Relaxed structures: GaIn5As3Sb3

A uniaxial stress strained GaIn5As3Sb3 along [100]. Positive strain is tensile. Indices refer to the conventional cell of the ordered crystal (Pmm2). The atoms and the rest of the lattice relaxed, so that the only stress is the imposed one.

GaIn5As3Sb3 (Pmm2), relaxed in r2SCAN (VASP):
{"group": "Pmm2", "cell": {"a": 4.424, "b": 13.311, "c": 6.264}, "sites": [["As", "1a", 0, 0, 0.7579], ["As", "2h", 0.5, 0.1579, 0.2563], ["Ga", "1b", 0, 0.5, 0.9828], ["In", "1c", 0.5, 0, 0.5175], ["In", "2g", 0, 0.1582, 0.0164], ["In", "2h", 0.5, 0.3261, 0.4817], ["Sb", "1d", 0.5, 0.5, 0.2214], ["Sb", "2g", 0, 0.3324, 0.7558]]}

GaIn5As3Sb3 (Pmm2), relaxed in N12 (VASP):
{"group": "Pmm2", "cell": {"a": 4.407, "b": 13.259, "c": 6.232}, "sites": [["As", "1a", 0, 0, 0.7579], ["As", "2h", 0.5, 0.158, 0.2564], ["Ga", "1b", 0, 0.5, 0.9826], ["In", "1c", 0.5, 0, 0.5172], ["In", "2g", 0, 0.158, 0.0165], ["In", "2h", 0.5, 0.326, 0.4818], ["Sb", "1d", 0.5, 0.5, 0.2216], ["Sb", "2g", 0, 0.3322, 0.7557]]}

GaIn5As3Sb3 (Pmm2), +1.2% uniaxial strain along [100], relaxed in r2SCAN (VASP):
{"group": "Pmm2", "cell": {"a": 4.478, "b": 13.309, "c": 6.225}, "sites": [["As", "1a", 0, 0, 0.757], ["As", "2h", 0.5, 0.1579, 0.2555], ["Ga", "1b", 0, 0.5, 0.9832], ["In", "1c", 0.5, 0, 0.5184], ["In", "2g", 0, 0.1581, 0.0175], ["In", "2h", 0.5, 0.3261, 0.4827], ["Sb", "1d", 0.5, 0.5, 0.2203], ["Sb", "2g", 0, 0.3323, 0.7548]]}

GaIn5As3Sb3 (Pmm2), +1.2% uniaxial strain along [100], relaxed in PBEsol (VASP):
{"group": "Pmm2", "cell": {"a": 4.461, "b": 13.262, "c": 6.19}, "sites": [["As", "1a", 0, 0, 0.7566], ["As", "2h", 0.5, 0.158, 0.2552], ["Ga", "1b", 0, 0.5, 0.9837], ["In", "1c", 0.5, 0, 0.5182], ["In", "2g", 0, 0.1582, 0.0173], ["In", "2h", 0.5, 0.3262, 0.4829], ["Sb", "1d", 0.5, 0.5, 0.2208], ["Sb", "2g", 0, 0.3323, 0.7549]]}

GaIn5As3Sb3 (Pmm2), +1.2% uniaxial strain along [100], relaxed in N12 (VASP):
{"group": "Pmm2", "cell": {"a": 4.46, "b": 13.258, "c": 6.195}, "sites": [["As", "1a", 0, 0, 0.7569], ["As", "2h", 0.5, 0.158, 0.2554], ["Ga", "1b", 0, 0.5, 0.9835], ["In", "1c", 0.5, 0, 0.5179], ["In", "2g", 0, 0.158, 0.0173], ["In", "2h", 0.5, 0.3259, 0.4829], ["Sb", "1d", 0.5, 0.5, 0.2209], ["Sb", "2g", 0, 0.3322, 0.7548]]}

GaIn5As3Sb3 (Pmm2), +2.4% uniaxial strain along [100], relaxed in r2SCAN (VASP):
{"group": "Pmm2", "cell": {"a": 4.531, "b": 13.307, "c": 6.179}, "sites": [["As", "1a", 0, 0, 0.756], ["As", "2h", 0.5, 0.158, 0.2545], ["Ga", "1b", 0, 0.5, 0.9846], ["In", "1c", 0.5, 0, 0.5189], ["In", "2g", 0, 0.1582, 0.0183], ["In", "2h", 0.5, 0.3262, 0.4841], ["Sb", "1d", 0.5, 0.5, 0.2194], ["Sb", "2g", 0, 0.3324, 0.7536]]}

GaIn5As3Sb3 (Pmm2), +2.4% uniaxial strain along [100], relaxed in PBEsol (VASP):
{"group": "Pmm2", "cell": {"a": 4.514, "b": 13.265, "c": 6.143}, "sites": [["As", "1a", 0, 0, 0.7555], ["As", "2h", 0.5, 0.1582, 0.2541], ["Ga", "1b", 0, 0.5, 0.9851], ["In", "1c", 0.5, 0, 0.5188], ["In", "2g", 0, 0.1582, 0.0181], ["In", "2h", 0.5, 0.3262, 0.4843], ["Sb", "1d", 0.5, 0.5, 0.2199], ["Sb", "2g", 0, 0.3324, 0.7538]]}

GaIn5As3Sb3 (Pmm2), +2.4% uniaxial strain along [100], relaxed in N12 (VASP):
{"group": "Pmm2", "cell": {"a": 4.513, "b": 13.261, "c": 6.152}, "sites": [["As", "1a", 0, 0, 0.7559], ["As", "2h", 0.5, 0.1581, 0.2545], ["Ga", "1b", 0, 0.5, 0.9848], ["In", "1c", 0.5, 0, 0.5183], ["In", "2g", 0, 0.158, 0.018], ["In", "2h", 0.5, 0.3259, 0.4842], ["Sb", "1d", 0.5, 0.5, 0.2201], ["Sb", "2g", 0, 0.3323, 0.7537]]}

GaIn5As3Sb3 (Pmm2), +3.6% uniaxial strain along [100], relaxed in r2SCAN (VASP):
{"group": "Pmm2", "cell": {"a": 4.584, "b": 13.307, "c": 6.138}, "sites": [["As", "1a", 0, 0, 0.7551], ["As", "2h", 0.5, 0.1581, 0.2536], ["Ga", "1b", 0, 0.5, 0.9854], ["In", "1c", 0.5, 0, 0.5196], ["In", "2g", 0, 0.1582, 0.0193], ["In", "2h", 0.5, 0.3261, 0.4852], ["Sb", "1d", 0.5, 0.5, 0.2185], ["Sb", "2g", 0, 0.3324, 0.7527]]}

GaIn5As3Sb3 (Pmm2), +3.6% uniaxial strain along [100], relaxed in PBEsol (VASP):
{"group": "Pmm2", "cell": {"a": 4.567, "b": 13.266, "c": 6.099}, "sites": [["As", "1a", 0, 0, 0.7544], ["As", "2h", 0.5, 0.1582, 0.2531], ["Ga", "1b", 0, 0.5, 0.9862], ["In", "1c", 0.5, 0, 0.5195], ["In", "2g", 0, 0.1582, 0.019], ["In", "2h", 0.5, 0.3262, 0.4855], ["Sb", "1d", 0.5, 0.5, 0.2191], ["Sb", "2g", 0, 0.3324, 0.7528]]}

GaIn5As3Sb3 (Pmm2), +3.6% uniaxial strain along [100], relaxed in N12 (VASP):
{"group": "Pmm2", "cell": {"a": 4.566, "b": 13.262, "c": 6.11}, "sites": [["As", "1a", 0, 0, 0.755], ["As", "2h", 0.5, 0.1582, 0.2536], ["Ga", "1b", 0, 0.5, 0.9859], ["In", "1c", 0.5, 0, 0.5188], ["In", "2g", 0, 0.158, 0.0188], ["In", "2h", 0.5, 0.3259, 0.4854], ["Sb", "1d", 0.5, 0.5, 0.2192], ["Sb", "2g", 0, 0.3323, 0.7528]]}

GaIn5As3Sb3 (Pmm2), +3.6% uniaxial strain along [100], other dimensions held, relaxed in r2SCAN (VASP):
{"group": "Pmm2", "cell": {"a": 4.584, "b": 13.313, "c": 6.265}, "sites": [["As", "1a", 0, 0, 0.7556], ["As", "2h", 0.5, 0.1582, 0.254], ["Ga", "1b", 0, 0.5, 0.9852], ["In", "1c", 0.5, 0, 0.5189], ["In", "2g", 0, 0.1582, 0.0188], ["In", "2h", 0.5, 0.3263, 0.4854], ["Sb", "1d", 0.5, 0.5, 0.2187], ["Sb", "2g", 0, 0.3324, 0.7526]]}

GaIn5As3Sb3 (Pmm2), +3.6% uniaxial strain along [100], other dimensions held, relaxed in PBEsol (VASP):
{"group": "Pmm2", "cell": {"a": 4.567, "b": 13.264, "c": 6.23}, "sites": [["As", "1a", 0, 0, 0.7551], ["As", "2h", 0.5, 0.1583, 0.2536], ["Ga", "1b", 0, 0.5, 0.9858], ["In", "1c", 0.5, 0, 0.5191], ["In", "2g", 0, 0.1582, 0.0188], ["In", "2h", 0.5, 0.3264, 0.4856], ["Sb", "1d", 0.5, 0.5, 0.219], ["Sb", "2g", 0, 0.3323, 0.7525]]}

GaIn5As3Sb3 (Pmm2), +3.6% uniaxial strain along [100], other dimensions held, relaxed in N12 (VASP):
{"group": "Pmm2", "cell": {"a": 4.566, "b": 13.259, "c": 6.232}, "sites": [["As", "1a", 0, 0, 0.7557], ["As", "2h", 0.5, 0.1583, 0.254], ["Ga", "1b", 0, 0.5, 0.9853], ["In", "1c", 0.5, 0, 0.5186], ["In", "2g", 0, 0.158, 0.0187], ["In", "2h", 0.5, 0.3261, 0.4854], ["Sb", "1d", 0.5, 0.5, 0.2191], ["Sb", "2g", 0, 0.3323, 0.7525]]}
